Crystal record: Sc2RuFe (P4/mmm)

This crystal was derived from Sc2RuNi (P4/mmm) by replacing Ni by Fe.

How was it computed?
Structure relaxed by PBEsol in our DFT code. Relaxed separately: the hybrid HSE06 (our DFT code), the machine-learned potential PET-OMat-S and r2SCAN (our DFT code).

Computing times, on virtual CPUs of a shared AMD EPYC server
Method | k-points | One run
PBEsol (our DFT code) | 12×12×6 | 40 s on 1 CPU
r2SCAN (our DFT code) | 12×12×6 | 36 s on 1 CPU
HSE06 (our DFT code) | 10×10×5 | 1.9 min on 6 CPUs
RPA@PBEsol (VASP) | n/a | not given
PET-OMat-S | n/a | under 1 s on 1 CPU
One run is the wall time to compute the 4-atom cell from scratch, at fixed geometry with those k-points, plus any analysis of its bands, orbitals and charges, which differs between methods. The RPA's time for a cell covers about twenty starts of its program, on the primitive cell and several k-meshes, which count as one run.

A machine-learned potential finds that this structure, once disturbed, distorts and gains at least 8 meV per atom. HSE06 tends to make a metal's bands too wide and its moments too large, so a GGA is often nearer to measurement. The density of states is a broadened average over interpolated bands, and can be 20% or more from the value at the Fermi level itself. Bulk Sc2RuFe was computed with parallel spins. At its relaxed geometry under PBEsol, one antiparallel start ends within 15 meV per magnetic atom, so the true order is left open.

What does the calculation predict?
Property | Method and value
Formation energy (eV/atom) | PBEsol gives −0.269, PET-OMat-S gives −0.257
Spin moment per atom (μB) | PBEsol gives 0.31, HSE06 gives 0.55, r2SCAN gives 0.47
Volume per atom (Å³) | PBEsol gives 15.53, PET-OMat-S gives 16.20
Bulk modulus (GPa) | PBEsol gives 106, PET-OMat-S gives 64
Density of states at E_F (states/eV per atom) | PBEsol gives 1.17, HSE06 gives 0.30, r2SCAN gives 0.69
Shear modulus (GPa) | PBEsol gives 53, PET-OMat-S gives 39
Debye temperature from elasticity (K) | PBEsol gives 378, PET-OMat-S gives 324

It has no band gap in PBEsol. It has none in HSE06 either.

What is known of its stability?
At 0 K, PBEsol finds no imaginary vibration at the zone centre. The RPA's numerical error is about 5 meV per atom in a crystal with a clear gap and 15 in one without (40 in a magnetic metal), or at times three times that, so it doesn't resolve smaller differences. Its formation energies count from magnetic elements whose own energies can be 0.1 to 0.2 eV per atom off. In RPA@PBEsol (VASP), at the PBEsol geometry and so with some strain energy, this crystal's formation energy from the elements is −0.263 eV/atom.

Where are the atoms?
The crystal is tetragonal (P4/mmm). Its primitive cell in POSCAR format:
Sc2RuFe
1.0
3.1527 0 0
0 3.1527 0
0 0 6.2497
Sc Fe Ru
2 1 1
Direct
0 0 0.2499
0 0 0.7501
0.5 0.5 0
0.5 0.5 0.5